Crystal record: Ce2AsO2 (I4/mmm)

This crystal was derived from Ce2BiO2 (I4/mmm) by replacing Bi by As.

Structure relaxed by PBEsol in the program VASP. Relaxed separately: the machine-learned potential SevenNet-0.

Computing times, on virtual CPUs of a shared server
Method | k-points | One run
PBEsol (VASP) | 9×9×9 | 2.7 min on 2 CPUs
SCAN (VASP) | 9×9×9 | 23 min on 2 CPUs
SevenNet-0 | n/a | under 1 s on 1 CPU
One run is the wall time to compute the 5-atom cell from scratch, at fixed geometry with those k-points, plus any analysis of its bands, orbitals and charges, which differs between methods.

The density of states is a broadened average over interpolated bands, and can be 20% or more from the value at the Fermi level itself. Bulk Ce2AsO2 was computed with parallel spins. At its relaxed geometry under PBEsol, one antiparallel start ends about 25 meV per magnetic atom higher, and no other order was tried.

The crystal is tetragonal, I4/mmm (No. 139), with a = 3.831 Å, c = 12.133 Å. Its sites are O 4d (0, 1/2, 1/4); Ce 4e (0, 0, 0.3540); As 2a (0, 0, 0).

Formation energy (eV/atom): PBEsol gives −2.728, SevenNet-0 gives −2.716
Spin moment per atom (μB): PBEsol gives 0.20
Volume per atom (Å³): PBEsol gives 17.81, SevenNet-0 gives 18.84
Bulk modulus (GPa): SevenNet-0 gives 82
Density of states at E_F (states/eV per atom): PBEsol gives 1.71

It has no band gap in PBEsol, and the states at the Fermi level are mainly Ce f.

At 0 K, SevenNet-0 finds no imaginary vibration in a supercell of 40 atoms.